Computed properties of Sn5GeSi4 (Imm2)

The starting structure is that of Si (Fd-3m), with 1/2 of the Si replaced by Sn and 1/10 of the Si replaced by Ge in one ordered arrangement.

The geometry is from LDA (VASP, 500 eV cutoff) under symmetry constraints. Single-point runs followed with the hybrid HSE06@PBE (GPAW). Values from the machine-learned potential PET-OMat-S follow a separate relaxation.

Computing times, on virtual CPUs of a shared server
Method | k-points | One run
LDA (VASP) | 6×6×6 | not given
r2SCAN (GPAW) | 6×6×6 | 47 min on 8 CPUs
HSE06@PBE (GPAW) | 3×3×3 | 15 min on 4 CPUs
PET-OMat-S | n/a | under 1 s on 1 CPU
One run is the wall time to compute the 10-atom cell from scratch, at fixed geometry with those k-points, plus any analysis of its bands, orbitals and charges, which differs between methods.

The HSE06@PBE k-mesh misses a band edge, which was reached by a step of 0.15 eV along the LDA bands.

The crystal is orthorhombic (Imm2). Its primitive cell in POSCAR format:
Sn5GeSi4
1.0
0 -4.2301 0
0 0 5.9702
-10.5095 2.1151 2.9851
Si Ge Sn
4 1 5
Direct
0.7037 0.5536 0.4073
0.2963 0.9609 0.5927
0.9033 0.3519 0.8065
0.0967 0.1585 0.1935
0 0.4662 0
0.1965 0.3132 0.3931
0.8035 0.7063 0.6069
0.3956 0.1132 0.7912
0.5 0.722 0
0.6044 0.9043 0.2088

At 0 K, LDA finds no imaginary vibration at the zone centre. In LDA it is unstable against its elements.

Band gap (eV): LDA gives 0.28, HSE06@PBE gives 0.92
Formation energy (eV/atom): LDA gives 0.108, PET-OMat-S gives 0.122
Volume per atom (Å³): LDA gives 26.54, PET-OMat-S gives 28.23
Bulk modulus (GPa): LDA gives 63, PET-OMat-S gives 50

The tight-binding model GFN1-xTB has no result, as it failed a test of convergence.